Al4SbBi3 (P-43m)

Al4SbBi3 was derived from Ga4AsBi3 (P-43m) by replacing Ga by In, then replacing As by Sb, then replacing In by Al.

Method
Structure relaxed by r2SCAN in our DFT code. Relaxed separately: the hybrid HSE06 (our DFT code), PBEsol (our DFT code) and the machine-learned potential PET-OMAD-S.

Computing times, on virtual CPUs of a shared Intel Xeon server
Method | k-points | One run
r2SCAN (our DFT code) | 5×5×5 | 40 s on 1 CPU
r2SCAN (VASP) | 5×5×5 | not given
PBEsol (our DFT code) | 5×5×5 | 33 s on 1 CPU
rSCAN (VASP) | 5×5×5 | not given
TASK (VASP) | 5×5×5 | not given
HSE06 (our DFT code) | 5×5×5 | 96 s on 4 CPUs
HSE12s (our DFT code) | 5×5×5 | 80 s on 4 CPUs
PET-OMAD-S | n/a | under 1 s on 1 CPU
One run is the wall time to compute the 8-atom cell from scratch, at fixed geometry with those k-points, plus any analysis of its bands, orbitals and charges, which differs between methods.

Spin-orbit coupling is left out of the properties listed below, though the crystal holds Bi and Sb.

Structure
The crystal is cubic (P-43m). Its primitive cell in POSCAR format:
Al4SbBi3
1.0
6.3169 0 0
0 6.3169 0
0 0 6.3169
Al Sb Bi
4 1 3
Direct
0.2466 0.2466 0.2466
0.2466 0.7534 0.7534
0.7534 0.7534 0.2466
0.7534 0.2466 0.7534
0 0 0
0 0.5 0.5
0.5 0 0.5
0.5 0.5 0

Stability
At 0 K, r2SCAN finds no imaginary vibration at the zone centre.

Properties
Property | r2SCAN | HSE06 | PBEsol | PET-OMAD-S
Band gap (eV) | 0.55 | 0.73 | 0.11 | n/a
Formation energy (eV/atom) | −0.069 | −0.093 | 0.051 | 0.058
Volume per atom (Å³) | 31.51 | 31.32 | 31.26 | 31.26
Bulk modulus (GPa) | n/a | 48 | 45 | 39
Harmonic-mean electron mass (m_e) | 0.030 | 0.034 | n/a | n/a
Harmonic-mean hole mass (m_e) | 0.08 | 0.09 | n/a | n/a
Shear modulus (GPa) | n/a | 28 | 24 | 24
Debye temperature from elasticity (K) | n/a | 234 | 214 | 216

In r2SCAN the gap is direct; the valence edge is mainly Bi p; the conduction edge is mainly Al s and Bi s. TASK in the program VASP disagrees on the band gap, giving 1.32 eV.